Relaxed structures: Ca3PbF8

Shear strain was applied to Ca3PbF8 between [110] and [001]. The strain is the decrease of the right angle between them, in hundredths of a radian. Indices refer to the conventional cell of the ordered crystal (P4/mmm). On the cubic axes of the simpler crystal in which Ca and Pb aren't told apart, [001] is of the type <100> and [110] is of the type <100>. Only the atoms relaxed in the strained cells.

Ca3PbF8 (P4/mmm), +1.8% shear strain between [110] and [001], relaxed in PBE:
{"group": "C2/m", "cell": {"a": 5.61, "b": 5.61, "c": 11.387, "beta": 91.03}, "sites": [["Ca", "2d", 0, 0.5, 0.5], ["Ca", "4i", 0.0003, 0, 0.2604], ["F", "8j", 0.2488, 0.2512, 0.8596], ["F", "8j", 0.2498, 0.2492, 0.6199], ["Pb", "2b", 0, 0.5, 0]]}

Ca3PbF8 (P4/mmm), +3.6% shear strain between [110] and [001], relaxed in PBE:
{"group": "C2/m", "cell": {"a": 5.611, "b": 5.61, "c": 11.388, "beta": 92.06}, "sites": [["Ca", "2d", 0, 0.5, 0.5], ["Ca", "4i", 0.0006, 0, 0.2604], ["F", "8j", 0.2476, 0.2525, 0.8596], ["F", "8j", 0.2497, 0.2484, 0.6199], ["Pb", "2b", 0, 0.5, 0]]}

Ca3PbF8 (P4/mmm), +5.4% shear strain between [110] and [001], relaxed in PBE:
{"group": "C2/m", "cell": {"a": 5.612, "b": 5.61, "c": 11.391, "beta": 93.09}, "sites": [["Ca", "2d", 0, 0.5, 0.5], ["Ca", "4i", 0.0008, 0, 0.2604], ["F", "8j", 0.2465, 0.2538, 0.8596], ["F", "8j", 0.2495, 0.2475, 0.6199], ["Pb", "2b", 0, 0.5, 0]]}
